Relaxed structures: HfTi2V2N5

Films of HfTi2V2N5 were cut with (001) or (110) faces. Each has the bulk's composition, and bare surfaces. Indices refer to the conventional cell of the ordered crystal (I4/mmm). The in-plane lattice was held at the bulk's, and all atoms relaxed.

HfTi2V2N5 (I4/mmm), relaxed in PBEsol:
{"group": "I4/mmm", "cell": {"a": 2.993, "c": 21.207}, "sites": [["Hf", "2a", 0, 0, 0], ["N", "2b", 0, 0, 0.5], ["N", "4e", 0, 0, 0.1027], ["N", "4e", 0, 0, 0.2987], ["Ti", "4e", 0, 0, 0.1987], ["V", "4e", 0, 0, 0.3937]]}

The (001) surface of HfTi2V2N5 (I4/mmm), 10.6 Å film, relaxed in r2SCAN:
10
Lattice="3.0105 0 0 0 3.0105 0 0 0 21.5362" pbc="T T F"
N 0 0 6.407
Ti 1.505 1.505 6.608
V 0 0 8.496
N 1.505 1.505 8.574
N 0 0 10.768
Hf 1.505 1.505 10.768
V 0 0 13.04
N 1.505 1.505 12.963
Ti 1.505 1.505 14.928
N 0 0 15.129

The (001) surface of HfTi2V2N5 (I4/mmm), 10.6 Å film, relaxed in PBEsol:
10
Lattice="2.9934 0 0 0 2.9934 0 0 0 21.5362" pbc="T T F"
N 0 0 6.457
Ti 1.497 1.497 6.644
V 0 0 8.54
N 1.497 1.497 8.587
N 0 0 10.768
Hf 1.497 1.497 10.768
N 1.497 1.497 12.949
V 0 0 12.997
Ti 1.497 1.497 14.893
N 0 0 15.079

The (110) surface of HfTi2V2N5 (I4/mmm), 8.5 Å film, relaxed in r2SCAN:
40
Lattice="4.2574 0 0 -2.1287 10.6953 0 0 0 19.3498" pbc="T T F"
N 0 0 6.368
Hf 2.129 0 6.421
N 2.129 2.209 6.381
N 0 8.487 6.381
N 0 4.292 6.508
N 2.129 6.403 6.508
Ti 2.129 4.256 6.645
Ti 0 6.439 6.645
V 0 2.293 6.696
V 2.129 8.402 6.696
N 2.129 0 8.513
V 2.129 2.248 8.501
V 0 8.447 8.501
Hf 0 0 8.592
N 2.129 4.315 8.609
N 0 6.381 8.609
N 0 2.173 8.676
Ti 0 4.213 8.654
Ti 2.129 6.482 8.654
N 2.129 8.522 8.676
N 2.129 2.173 10.673
Ti 2.129 4.213 10.696
N 0 4.315 10.741
N 2.129 6.381 10.741
Ti 0 6.482 10.696
N 0 8.522 10.673
N 0 0 10.836
Hf 2.129 0 10.758
V 0 2.248 10.848
V 2.129 8.447 10.848
V 2.129 2.293 12.654
Ti 0 4.256 12.705
Ti 2.129 6.439 12.705
V 0 8.402 12.654
N 2.129 4.292 12.842
N 0 6.403 12.842
Hf 0 0 12.929
N 2.129 0 12.981
N 0 2.209 12.969
N 2.129 8.487 12.969

The (110) surface of HfTi2V2N5 (I4/mmm), 8.5 Å film, relaxed in PBEsol:
40
Lattice="4.2333 0 0 -2.1167 10.6037 0 0 0 19.3498" pbc="T T F"
N 0 0 6.372
Hf 2.117 0 6.445
N 2.117 2.194 6.424
N 0 8.409 6.424
N 0 4.249 6.518
N 2.117 6.355 6.518
V 0 2.261 6.72
Ti 2.117 4.232 6.66
Ti 0 6.372 6.66
V 2.117 8.342 6.72
N 2.117 0 8.525
V 2.117 2.22 8.536
V 0 8.384 8.536
Hf 0 0 8.604
N 2.117 4.268 8.614
N 0 6.335 8.614
N 0 2.164 8.676
Ti 0 4.193 8.662
Ti 2.117 6.411 8.662
N 2.117 8.44 8.676
Hf 2.117 0 10.746
N 2.117 2.164 10.674
Ti 2.117 4.193 10.688
N 0 4.268 10.736
N 2.117 6.335 10.736
Ti 0 6.411 10.688
N 0 8.44 10.674
N 0 0 10.825
V 0 2.22 10.814
V 2.117 8.384 10.814
V 2.117 2.261 12.629
V 0 8.342 12.629
Ti 0 4.232 12.69
Ti 2.117 6.372 12.69
N 2.117 4.249 12.832
N 0 6.355 12.832
Hf 0 0 12.905
N 0 2.194 12.926
N 2.117 8.409 12.926
N 2.117 0 12.978
